Relaxed structures: CdS

In CdS, one S atom in 18 was replaced by Cl or Se. All runs used one cell of 36 atoms, in which the atoms and the lattice relaxed.

CdS (P-3m1), relaxed in PBE (VASP):
{"group": "P-3m1", "cell": {"a": 3.883, "c": 6.478}, "sites": [["Cd", "1a", 0, 0, 0], ["Cd", "1b", 0, 0, 0.5], ["S", "2d", "1/3", "2/3", 0.7498]]}

Cl substituting for S in CdS (P-3m1), 1 in 18, relaxed in PBE (VASP):
{"group": "R3m", "cell": {"a": 11.661, "c": 19.61}, "sites": [["Cd", "9b", 0.0964, 0.5482, 0.7246], ["Cd", "9b", 0.0971, 0.5486, 0.5507], ["Cd", "9b", 0.1089, 0.5544, 0.2234], ["Cd", "9b", 0.1101, 0.2202, 0.2232], ["Cd", "9b", 0.1103, 0.5551, 0.0568], ["Cd", "9b", 0.1105, 0.2211, 0.7215], ["Cl", "3a", 0, 0, 0.9707], ["S", "3a", 0, 0, 0.306], ["S", "3a", 0, 0, 0.6412], ["S", "9b", 0.217, 0.1085, 0.1337], ["S", "9b", 0.2193, 0.1097, 0.4753], ["S", "9b", 0.2213, 0.1106, 0.8073], ["S", "18c", 0.0004, 0.3366, 0.6387]]}

Se substituting for S in CdS (P-3m1), 1 in 18, relaxed in PBE (VASP):
{"group": "R3m", "cell": {"a": 11.68, "c": 19.472}, "sites": [["Cd", "9b", 0.1047, 0.5523, 0.7233], ["Cd", "9b", 0.1053, 0.5527, 0.554], ["Cd", "9b", 0.11, 0.555, 0.2223], ["Cd", "9b", 0.1103, 0.5552, 0.0558], ["Cd", "9b", 0.1107, 0.2215, 0.7218], ["Cd", "9b", 0.1108, 0.2217, 0.2229], ["S", "3a", 0, 0, 0.307], ["S", "3a", 0, 0, 0.6377], ["S", "9b", 0.2217, 0.1109, 0.1397], ["S", "9b", 0.2218, 0.1109, 0.4726], ["S", "9b", 0.2219, 0.4437, 0.4708], ["S", "18c", 0.0008, 0.3336, 0.3056], ["Se", "3a", 0, 0, 0.9722]]}
